Ru5Ir2Ni3 (P3m1)

The starting structure is that of Ru (P6_3/mmc), with 1/5 of the Ru replaced by Ir and 3/10 of the Ru replaced by Ni in one ordered arrangement.

Method
The geometry is from PBEsol (our DFT code, 420 eV cutoff) under symmetry constraints. Values from the machine-learned potential MACE-MPA-0 and the hybrid HSE06 (our DFT code) follow a separate relaxation.

Computing times, on virtual CPUs of a shared AMD EPYC server
Method | k-points | One run
PBEsol (our DFT code) | 15×15×2 | 78 s on 2 CPUs
OFR2 (VASP) | 15×15×2 | not given
HSE06 (our DFT code) | 14×14×2 | 90 s on 16 CPUs
MACE-MPA-0 | n/a | under 1 s on 1 CPU
PBEsol+DMFT (w2dynamics) | 16×16×2 | not given
One run is the wall time to compute the 10-atom cell from scratch, at fixed geometry with those k-points, plus any analysis of its bands, orbitals and charges, which differs between methods. DMFT's k-points and times are for primitive cells, which can have fewer atoms, and one run covers its bands and all the iterations of its loop.

HSE06 tends to make a metal's bands too wide and its moments too large, so a GGA is often nearer to measurement. The density of states is a broadened average over interpolated bands, and can be 20% or more from the value at the Fermi level itself. The spins were started parallel, and another order may lie lower. The k-mesh alone can make changes of about 3% in the density of states, so its trend here is hardly resolved.

Structure
The crystal is trigonal (P3m1). Its primitive cell in POSCAR format:
Ru5Ir2Ni3
1.0
2.6738 0 0
-1.3369 2.3156 0
0 0 20.6383
Ni Ru Ir
3 5 2
Direct
0.6667 0.3333 0.46
0 0 0.5509
0.6667 0.3333 0.6421
0.6667 0.3333 0.0517
0 0 0.1541
0.6667 0.3333 0.2564
0 0 0.7391
0.6667 0.3333 0.8396
0 0 0.3606
0 0 0.9454

Properties
Property | Method and value
Formation energy (eV/atom) | PBEsol gives 0.042, MACE-MPA-0 gives 0.044
Bulk modulus (GPa) | MACE-MPA-0 gives 288
Density of states within 0.4 eV of E_F (states/eV per atom) | PBEsol gives 1.16, HSE06 gives 0.56

r2SCAN in the program VASP has no result, as it failed a test of convergence. The hybrid HSE12 in our DFT code has no result, as its electronic state failed the program's own checks.

Stability
At 0 K, PBEsol finds no imaginary vibration at the zone centre. In PBEsol it is unstable against its elements.